CuAuZnGeS4 (I-4)

This crystal was derived from Cu2ZnGeS4 (I-4) by replacing 50% of the Cu by Au in an ordered pattern.

r2SCAN: meta-GGA DFT (our DFT code), gave the structure
HSE06: hybrid DFT (our DFT code), relaxed for itself
PBEsol: plane-wave DFT (our DFT code), relaxed for itself

Computing times, on virtual CPUs of a shared AMD EPYC server
Method | k-points | One run
r2SCAN (our DFT code) | 7×7×7 | 92 s on 1 CPU
PBEsol (our DFT code) | 7×7×7 | 58 s on 1 CPU
OFR2 (VASP) | 7×7×7 | not given
mBJ (VASP) | 7×7×7 | not given
HSE06 (our DFT code) | 3×3×3 | 51 s on 1 CPU
HISS (our DFT code) | 3×3×3 | 57 s on 1 CPU
One run is the wall time to compute the 8-atom cell from scratch, at fixed geometry with those k-points, plus any analysis of its bands, orbitals and charges, which differs between methods. Semilocal runs correct the energies, forces and stresses of HSE06 (our DFT code) and HISS (our DFT code) for a coarse k-mesh, and a single run's time leaves them out.

The formation energy's elemental references include the S8 molecule. The HSE06 k-mesh is coarse, which can put its gap about 0.05 eV off.

Band gap (eV): r2SCAN gives 0.70, HSE06 gives 1.55, PBEsol gives 0.26
Formation energy (eV/atom): r2SCAN gives −0.439, HSE06 gives −0.442, PBEsol gives −0.368
Volume per atom (Å³): r2SCAN gives 19.80, HSE06 gives 20.12, PBEsol gives 19.40
Bulk modulus (GPa): PBEsol gives 82
Harmonic-mean electron mass (m_e): r2SCAN gives 0.126, HSE06 gives 0.171

In r2SCAN the gap is direct; the valence edge is mainly S p and Cu d. The hybrid HISS in our DFT code disagrees on the band gap, giving 2.19 eV.

At 0 K, r2SCAN finds no imaginary vibration at the zone centre, though the machine-learned potential PET-MAD-S 1.6 finds it unstable, with imaginary vibration at the zone centre (down to 29i cm⁻¹).

The crystal is tetragonal (I-4). Its primitive cell in extended XYZ format, in Å:
8
Lattice="-2.7025 2.7025 5.4231 2.7025 -2.7025 5.4231 2.7025 2.7025 -5.4231" pbc="T T T"
S -1.264 1.312 3.965
S 1.312 1.264 6.881
S 3.967 1.391 -1.458
S 1.391 1.438 1.458
Au 0 0 0
Cu 2.703 0 2.712
Zn 0 0 5.423
Ge 0 2.703 2.712